Monoclinic Ca2YInTe5 from first principles

Ca2YInTe5 was derived from Ba2YInTe5 (Cmc21) by replacing Ba by Ca.

The geometry is from PBE (our DFT code, 420 eV cutoff) under symmetry constraints. Single-point runs followed with the hybrid HSE06@PBE (GPAW). Values from the machine-learned potential PET-OMAD-S follow a separate relaxation.

Computing times, on virtual CPUs of a shared Intel Xeon (Granite Rapids) server
Method | k-points | One run
PBE (our DFT code) | 5×2×2 | 73 s on 2 CPUs
HSE06@PBE (GPAW) | 3×1×1 | not given
PET-OMAD-S | n/a | under 1 s on 1 CPU
One run is the wall time to compute the 18-atom cell from scratch, at fixed geometry with those k-points, plus any analysis of its bands, orbitals and charges, which differs between methods.

The relaxed crystal lies within 0.1 Å of the higher symmetry Cmc21. In a test of crystals so near a higher symmetry, about one in twenty had stopped over 1 meV per atom short of its minimum. Spin-orbit coupling is left out of the properties listed below, though the crystal holds Te.

The crystal is monoclinic (P21). Its primitive cell in extended XYZ format, in Å:
18
Lattice="4.378 -0.0034 0 0 0 -13.8179 -2.1965 9.7818 0" pbc="T T T"
Y 2.187 5.713 -6.656
Y -0.006 4.065 -13.565
In 2.185 1.069 -0.861
In -0.004 8.71 -7.77
Te 2.181 2.7 -6.938
Te 0 7.078 -0.029
Te 2.184 4.159 -11.426
Te -0.003 5.619 -4.517
Te 2.182 3.733 -1.978
Te -0.001 6.045 -8.887
Te -0.001 9.65 -3.318
Te 2.183 0.128 -10.227
Te 2.185 8.854 -6.02
Te -0.004 0.924 -12.929
Ca 2.188 7.215 -2.547
Ca -0.006 2.563 -9.456
Ca 2.187 7.469 -11.485
Ca -0.005 2.309 -4.576

Property | Method and value
Band gap (eV) | PBE gives 0.84, HSE06@PBE gives 1.49
Formation energy (eV/atom) | PBE gives −1.149, PET-OMAD-S gives −1.158
Volume per atom (Å³) | PBE gives 32.87, PET-OMAD-S gives 31.03
Bulk modulus (GPa) | PBE gives 31, PET-OMAD-S gives 35
Harmonic-mean electron mass (m_e) | PBE gives 0.295
Harmonic-mean hole mass (m_e) | PBE gives 0.31

In PBE the gap is indirect.

At 0 K, PBE finds no imaginary vibration at the zone centre.